Relaxed structures: RhNiAuIn

One point defect at a time was put into RhNiAuIn: Ni vacancy; Au-on-Ni antisite; Au vacancy. The perfect cell has 32 atoms. Its lattice was held, and the atoms relaxed.

A neutral Ni vacancy in RhNiAuIn (F-43m), 32-atom cell, relaxed in r2SCAN:
{"group": "F-43m", "cell": {"a": 12.518}, "sites": [["Au", "16e", 0.1234, 0.1234, 0.1234], ["Au", "16e", 0.1258, 0.1258, 0.6258], ["In", "16e", 0.1216, 0.1216, 0.8784], ["In", "16e", 0.1257, 0.1257, 0.3743], ["Ni", "4b", 0, 0, 0.5], ["Ni", "24g", 0.0011, 0.25, 0.75], ["Rh", "4c", 0.25, 0.25, 0.25], ["Rh", "4d", 0.25, 0.25, 0.75], ["Rh", "24f", 0, 0, 0.2529]]}

A neutral Ni vacancy in RhNiAuIn (F-43m), 32-atom cell, relaxed in PBEsol:
{"group": "F-43m", "cell": {"a": 12.449}, "sites": [["Au", "16e", 0.1235, 0.1235, 0.1235], ["Au", "16e", 0.1259, 0.1259, 0.6259], ["In", "16e", 0.1213, 0.1213, 0.8787], ["In", "16e", 0.1257, 0.1257, 0.3743], ["Ni", "4b", 0, 0, 0.5], ["Ni", "24g", 0.0013, 0.25, 0.75], ["Rh", "4c", 0.25, 0.25, 0.25], ["Rh", "4d", 0.25, 0.25, 0.75], ["Rh", "24f", 0, 0, 0.2532]]}

A neutral Ni vacancy in RhNiAuIn (F-43m), 32-atom cell, relaxed in r2SCAN+rVV10:
{"group": "F-43m", "cell": {"a": 12.464}, "sites": [["Au", "16e", 0.1233, 0.1233, 0.1233], ["Au", "16e", 0.1259, 0.1259, 0.6259], ["In", "16e", 0.1215, 0.1215, 0.8785], ["In", "16e", 0.1257, 0.1257, 0.3743], ["Ni", "4b", 0, 0, 0.5], ["Ni", "24g", 0.0011, 0.25, 0.75], ["Rh", "4c", 0.25, 0.25, 0.25], ["Rh", "4d", 0.25, 0.25, 0.75], ["Rh", "24f", 0, 0, 0.253]]}

A neutral Au-on-Ni antisite in RhNiAuIn (F-43m), 32-atom cell, relaxed in r2SCAN:
{"group": "F-43m", "cell": {"a": 12.518}, "sites": [["Au", "4a", 0, 0, 0], ["Au", "16e", 0.1243, 0.1243, 0.6243], ["Au", "16e", 0.1282, 0.1282, 0.1282], ["In", "16e", 0.1243, 0.1243, 0.3757], ["In", "16e", 0.1285, 0.1285, 0.8715], ["Ni", "4b", 0, 0, 0.5], ["Ni", "24g", 0.0002, 0.25, 0.75], ["Rh", "4c", 0.25, 0.25, 0.25], ["Rh", "4d", 0.25, 0.25, 0.75], ["Rh", "24f", 0, 0, 0.2486]]}

A neutral Au-on-Ni antisite in RhNiAuIn (F-43m), 32-atom cell, relaxed in PBEsol:
{"group": "F-43m", "cell": {"a": 12.449}, "sites": [["Au", "4a", 0, 0, 0], ["Au", "16e", 0.1244, 0.1244, 0.6244], ["Au", "16e", 0.1281, 0.1281, 0.1281], ["In", "16e", 0.1243, 0.1243, 0.3757], ["In", "16e", 0.1284, 0.1284, 0.8716], ["Ni", "4b", 0, 0, 0.5], ["Ni", "24g", 0.0001, 0.25, 0.75], ["Rh", "4c", 0.25, 0.25, 0.25], ["Rh", "4d", 0.25, 0.25, 0.75], ["Rh", "24f", 0, 0, 0.2486]]}

A neutral Au-on-Ni antisite in RhNiAuIn (F-43m), 32-atom cell, relaxed in r2SCAN+rVV10:
{"group": "F-43m", "cell": {"a": 12.464}, "sites": [["Au", "4a", 0, 0, 0], ["Au", "16e", 0.1243, 0.1243, 0.6243], ["Au", "16e", 0.1282, 0.1282, 0.1282], ["In", "16e", 0.1243, 0.1243, 0.3757], ["In", "16e", 0.1285, 0.1285, 0.8715], ["Ni", "4b", 0, 0, 0.5], ["Ni", "24g", 0.0002, 0.25, 0.75], ["Rh", "4c", 0.25, 0.25, 0.25], ["Rh", "4d", 0.25, 0.25, 0.75], ["Rh", "24f", 0, 0, 0.2486]]}

A neutral Au vacancy in RhNiAuIn (F-43m), 32-atom cell, relaxed in r2SCAN:
{"group": "F-43m", "cell": {"a": 12.518}, "sites": [["Au", "4c", 0.25, 0.25, 0.25], ["Au", "24f", 0, 0, 0.2485], ["In", "4a", 0, 0, 0], ["In", "4b", 0, 0, 0.5], ["In", "24g", 0.0029, 0.25, 0.75], ["Ni", "16e", 0.1247, 0.1247, 0.6247], ["Ni", "16e", 0.1259, 0.1259, 0.1259], ["Rh", "16e", 0.1251, 0.1251, 0.3749], ["Rh", "16e", 0.1284, 0.1284, 0.8716]]}

A neutral Au vacancy in RhNiAuIn (F-43m), 32-atom cell, relaxed in PBEsol:
{"group": "F-43m", "cell": {"a": 12.449}, "sites": [["Au", "4c", 0.25, 0.25, 0.25], ["Au", "24f", 0, 0, 0.2486], ["In", "4a", 0, 0, 0], ["In", "4b", 0, 0, 0.5], ["In", "24g", 0.0027, 0.25, 0.75], ["Ni", "16e", 0.1246, 0.1246, 0.6246], ["Ni", "16e", 0.1259, 0.1259, 0.1259], ["Rh", "16e", 0.1251, 0.1251, 0.3749], ["Rh", "16e", 0.1281, 0.1281, 0.8719]]}

A neutral Au vacancy in RhNiAuIn (F-43m), 32-atom cell, relaxed in r2SCAN+rVV10:
{"group": "F-43m", "cell": {"a": 12.464}, "sites": [["Au", "4c", 0.25, 0.25, 0.25], ["Au", "24f", 0, 0, 0.2482], ["In", "4a", 0, 0, 0], ["In", "4b", 0, 0, 0.5], ["In", "24g", 0.0025, 0.25, 0.75], ["Ni", "16e", 0.1251, 0.1251, 0.6251], ["Ni", "16e", 0.1259, 0.1259, 0.1259], ["Rh", "16e", 0.1249, 0.1249, 0.3751], ["Rh", "16e", 0.129, 0.129, 0.871]]}
